Trigonal B2Al4N5P from first principles

This crystal was modelled from Ga2Al4N5P (P3m1; itself made from AlN by substitution) by replacing Ga by B.

Method
Structure relaxed by r2SCAN in our DFT code. Relaxed separately: the hybrid HSE06 (our DFT code).

Computing times, on virtual CPUs of a shared AMD EPYC server
Method | k-points | One run
r2SCAN (our DFT code) | 12×12×2 | 38 s on 1 CPU
revTPSS (VASP) | 12×12×2 | not given
HSE06 (our DFT code) | 11×11×2 | 77 s on 2 CPUs
One run is the wall time to compute the 12-atom cell from scratch, at fixed geometry with those k-points, plus any analysis of its bands, orbitals and charges, which differs between methods.

An atom moved by 0.9 Å as the cell relaxed, so its bonds may not be those that it was built with. A machine-learned potential finds that this structure, once disturbed, distorts and gains at least 65 meV per atom. The formation energy's elemental references include orthorhombic P. HSE06 tends to make a metal's bands too wide and its moments too large, so a GGA is often nearer to measurement. The density of states is a broadened average over interpolated bands, and can be 20% or more from the value at the Fermi level itself.

Structure
{"space_group": "P3m1 (No. 156)", "abc_angstrom": [2.879, 2.879, 17.47], "angles": [90, 90, 120], "sites": [["N", "1a", 0, 0, 0.0841], ["N", "1b", 0.3333, 0.6667, 0.6406], ["N", "1a", 0, 0, 0.5235], ["N", "1b", 0.3333, 0.6667, 0.9344], ["N", "1a", 0, 0, 0.7868], ["Al", "1a", 0, 0, 0.4135], ["Al", "1a", 0, 0, 0.68], ["Al", "1b", 0.3333, 0.6667, 0.8276], ["Al", "1a", 0, 0, 0.9752], ["P", "1b", 0.3333, 0.6667, 0.2281], ["B", "1b", 0.3333, 0.6667, 0.1129], ["B", "1b", 0.3333, 0.6667, 0.5533]]}

Stability
At 0 K, r2SCAN finds no imaginary vibration at the zone centre, though PBEsol in our DFT code finds a vibration that is very soft or unstable.

Properties
Property | r2SCAN | HSE06
Formation energy (eV/atom) | −0.847 | −0.760
Volume per atom (Å³) | 10.45 | 10.29
Density of states within 0.4 eV of E_F (states/eV per atom) | 0.08 | 0.06
Highest phonon at Γ (cm⁻¹) | 1125 | 1145

It has no band gap in r2SCAN. It has none in HSE06 either.